Relaxed structures: NiCu

One point defect at a time was put into NiCu: Ni vacancy; Cu vacancy; B interstitial. The perfect cell has 32 atoms. Its lattice was held, and the atoms relaxed.

A neutral B interstitial in NiCu (R-3m), 32-atom cell, spin-polarized, relaxed in PBEsol:
{"group": "R3m", "cell": {"a": 9.885, "c": 12.196}, "sites": [["B", "3a", 0, 0, 0.0121], ["Cu", "3a", 0, 0, 0.2498], ["Cu", "9b", 0.0022, 0.5011, 0.2491], ["Cu", "9b", 0.088, 0.1759, 0.9103], ["Cu", "9b", 0.1656, 0.0828, 0.5823], ["Cu", "18c", 0.0026, 0.2517, 0.2512], ["Ni", "3a", 0, 0, 0.7477], ["Ni", "9b", 0.0829, 0.1658, 0.4164], ["Ni", "9b", 0.1683, 0.3367, 0.0835], ["Ni", "9b", 0.1835, 0.0917, 0.0892], ["Ni", "18c", 0.0855, 0.4153, 0.4151]]}
